Crystal record: La6Sb2BiAs3 (C2)

La6Sb2BiAs3 was modelled from La3PAs2 (Immm) by replacing P by Sb, then replacing 25% of the As by Bi in an ordered pattern.

Structure relaxed by r2SCAN in our DFT code. Also run on that structure: v2-sregTM (VASP). Relaxed separately: PBEsol (our DFT code) and the machine-learned potential PET-OMat-S.

Computing times, on virtual CPUs of a shared AMD EPYC server
Method | k-points | One run
r2SCAN (our DFT code) | 5×4×5 | 3.5 min on 1 CPU
PBEsol (our DFT code) | 5×4×5 | 2 min on 1 CPU
r2SCAN+SOC (our DFT code) | 5×4×5 | 4.8 min on 6 CPUs
v2-sregTM (VASP) | 5×4×5 | not given
HSE06 (our DFT code) | 5×4×5 | 1.9 min on 8 CPUs
PET-OMat-S | n/a | under 1 s on 1 CPU
One run is the wall time to compute the 12-atom cell from scratch, at fixed geometry with those k-points, plus any analysis of its bands, orbitals and charges, which differs between methods.

v2-sregTM is a simplified and regularised form of Tao and Mo's meta-GGA. The density of states is a broadened average over interpolated bands, and can be 20% or more from the value at the Fermi level itself.

The crystal is monoclinic (C2). Its primitive cell in extended XYZ format, in Å:
12
Lattice="4.5224 6.4119 0 -4.5141 6.4061 0 -2.2612 -3.2059 6.7916" pbc="T T T"
Sb -2.259 -0.001 6.791
Sb 0.006 9.613 0.044
Bi 2.263 6.41 2.218
As -2.255 6.408 2.256
As 0.002 3.204 4.548
As -4.516 3.202 4.518
La -6.703 3.209 6.71
La -2.329 3.194 6.71
La -0.052 6.391 4.484
La -4.458 6.424 4.484
La -2.269 9.51 2.389
La -2.241 3.305 2.389

Property | r2SCAN | PBEsol | PET-OMat-S | v2-sregTM
Formation energy (eV/atom) | −1.625 | −1.338 | −1.349 | n/a
Volume per atom (Å³) | 32.78 | 31.25 | 32.64 | n/a
Bulk modulus (GPa) | n/a | n/a | 54 | n/a
Density of states within 0.4 eV of E_F (states/eV per atom) | 0.12 | 0.22 | n/a | 0.17

It has no band gap in r2SCAN. It has none in HSE06 either.

At 0 K, r2SCAN finds no imaginary vibration at the zone centre. Its r2SCAN energy of mixing from La3SbAs2 and La3SbBi2 in the Immm structure is +11 meV/atom.